Cubic CaRu4Sb12 from first principles

This crystal was built from CaFe4Sb12 (Im-3) by replacing Fe by Ru.

How was it computed?
The geometry is from PBEsol (VASP, 500 eV cutoff) under symmetry constraints. Values from the machine-learned potential PET-OMat-S follow a separate relaxation.

Computing times, on virtual CPUs of a shared Intel Xeon server
Method | k-points | One run
PBEsol (VASP) | 5×5×5 | 2.3 min on 4 CPUs
r2SCAN (VASP) | 5×5×5 | 7.8 min on 6 CPUs
PET-OMat-S | n/a | under 1 s on 1 CPU
One run is the wall time to compute the 17-atom cell from scratch, at fixed geometry with those k-points, plus any analysis of its bands, orbitals and charges, which differs between methods.

The density of states is a broadened average over interpolated bands, and can be 20% or more from the value at the Fermi level itself. A review of the runs doubts the density of states, as the average over energy may be far from the value at the Fermi level itself, and can even change the other way.

What does the calculation predict?
Formation energy (eV/atom): PBEsol gives −0.297, PET-OMat-S gives −0.255
Volume per atom (Å³): PBEsol gives 23.46, PET-OMat-S gives 24.39
Bulk modulus (GPa): PET-OMat-S gives 85
Density of states within 0.4 eV of E_F (states/eV per atom): PBEsol gives 0.64
Shear modulus (GPa): PET-OMat-S gives 39
Debye temperature from elasticity (K): PET-OMat-S gives 259
Highest phonon at Γ (cm⁻¹): PET-OMat-S gives 210

It has no band gap in PBEsol, and the states at the Fermi level are mainly Ru d and Sb p.

What is known of its stability?
At 0 K, local-orbital PBEsol in the program CP2K finds no imaginary vibration at the zone centre, though PET-OMat-S finds a vibration that is very soft or unstable.

Where are the atoms?
Cubic, Im-3 (No. 204), with a = 9.274 Å
Ca 2a (0, 0, 0)
Ru 8c (1/4, 1/4, 1/4)
Sb 24g (0, 0.159, 0.341)